Relaxed structures: AuAlClBr3

Sheets with different numbers of (100) layers were taken from layered AuAlClBr3, stacked as in the bulk. Indices refer to the conventional cell of the ordered crystal (P1). Each sheet stands free in vacuum, and its atoms and in-plane lattice relaxed.

AuAlClBr3 (P1), relaxed in rVV10 (our DFT code):
6
Lattice="5.4565 -0.2215 -0.0013 -0.2062 6.1758 0.0293 2.5951 2.9117 5.5064" pbc="T T T"
Au 5.183 5.955 0.153
Br 1.186 7.55 2.724
Cl 3.604 4.675 2.755
Al 2.43 6.021 3.918
Br 6.388 4.589 5.369
Br 3.874 7.143 5.497

AuAlClBr3 (P1), relaxed in r2SCAN+D3(BJ) (our DFT code):
6
Lattice="5.5422 -0.211 0.0034 -0.1998 6.1192 0.0363 2.6455 2.8956 5.507" pbc="T T T"
Au 5.267 5.908 0.11
Br 1.22 7.441 2.747
Cl 3.67 4.666 2.791
Al 2.481 5.976 3.942
Br 6.561 4.557 5.386
Br 3.898 7.116 5.484

AuAlClBr3 (P1), relaxed in r2SCAN+D4 (our DFT code):
6
Lattice="5.5959 -0.1901 0.0073 -0.1764 6.1609 0.0339 2.6876 2.9243 5.5067" pbc="T T T"
Au 5.342 5.971 0.1
Br 1.265 7.484 2.748
Cl 3.728 4.719 2.795
Al 2.533 6.025 3.943
Br 6.67 4.622 5.391
Br 3.948 7.176 5.481

AuAlClBr3 (P1), relaxed in LDA (SIESTA):
6
Lattice="5.3903 -0.2944 -0.0052 -0.2951 5.8092 0.0171 2.5159 2.6866 5.2359" pbc="T T T"
Au 5.074 5.554 0.34
Br 1.336 1.35 2.534
Cl 3.492 4.278 2.523
Al 2.295 5.605 3.702
Br 6.148 4.126 5.042
Br 3.782 6.666 5.2

A sheet of AuAlClBr3 (P1), 2 layers, relaxed in HSE06+D3 (VASP):
12
Lattice="7.0582 -0.1185 0 -2.8238 5.7273 0 0 0 21.4371" pbc="T T F"
Br 4.423 3.567 6.461
Br 3.469 0.147 7.628
Au 7.003 -0.101 7.74
Al 4.291 2.123 8.369
Br -0.484 2.03 9.028
Cl 3.221 3.079 9.897
Br -0.63 4.982 11.606
Au 2.004 1.364 12.809
Br 5.543 1.47 12.942
Al -0.656 3.591 13.564
Br 1.663 3.403 14.089
Cl -1.608 4.572 15.148

A sheet of AuAlClBr3 (P1), 2 layers, relaxed in rVV10 (our DFT code):
12
Lattice="6.7924 -0.1008 0 -2.706 5.5981 0 0 0 21.4371" pbc="T T F"
Br 4.215 3.408 6.464
Au 0.045 0.011 7.807
Br 3.325 0.009 7.844
Al 4.123 2.068 8.484
Br -0.357 2.045 9.166
Cl 3.02 3.099 9.977
Br -0.601 4.854 11.424
Au 2.048 1.404 12.698
Br 5.329 1.343 12.881
Al -0.659 3.523 13.461
Br 1.668 3.431 14.087
Cl -1.707 4.543 14.987

A sheet of AuAlClBr3 (P1), 2 layers, relaxed in r2SCAN+D3(BJ) (our DFT code):
12
Lattice="6.8218 -0.0545 0 -2.6802 5.5603 0 0 0 21.4371" pbc="T T F"
Br 4.293 3.442 6.493
Br 3.35 0.072 7.793
Au -2.671 5.541 7.82
Al 4.17 2.083 8.462
Br -0.374 1.978 9.148
Cl 3.081 3.084 9.956
Br -0.558 4.85 11.463
Au 2.007 1.385 12.715
Br 5.348 1.438 12.902
Al -0.626 3.526 13.466
Br 1.673 3.382 14.069
Cl -1.633 4.55 14.994

A sheet of AuAlClBr3 (P1), 2 layers, relaxed in r2SCAN+D4 (our DFT code):
12
Lattice="6.8429 -0.0604 0 -2.6929 5.5895 0 0 0 21.4371" pbc="T T F"
Br 4.314 3.457 6.492
Br 3.358 0.076 7.766
Au 4.152 5.5 7.819
Al 4.18 2.08 8.449
Br -0.389 1.969 9.145
Cl 3.088 3.076 9.945
Br -0.576 4.877 11.473
Au 1.999 1.387 12.716
Br 5.357 1.464 12.928
Al -0.625 3.555 13.479
Br 1.682 3.399 14.054
Cl -1.61 4.588 15.015

A sheet of AuAlClBr3 (P1), 2 layers, relaxed in LDA (SIESTA):
12
Lattice="6.435 -0.0038 0 -2.4884 5.313 0 0 0 21.4371" pbc="T T F"
Br 4.07 3.18 6.53
Br 0.696 5.173 7.893
Au -2.279 5.168 8.009
Al 3.959 1.923 8.548
Br -0.253 1.854 9.35
Cl 2.834 2.989 10.014
Br -0.576 4.687 11.274
Au 2.042 1.467 12.603
Br 4.994 1.381 12.863
Al -0.633 3.485 13.34
Br 1.621 3.417 14.049
Cl -1.674 4.601 14.807
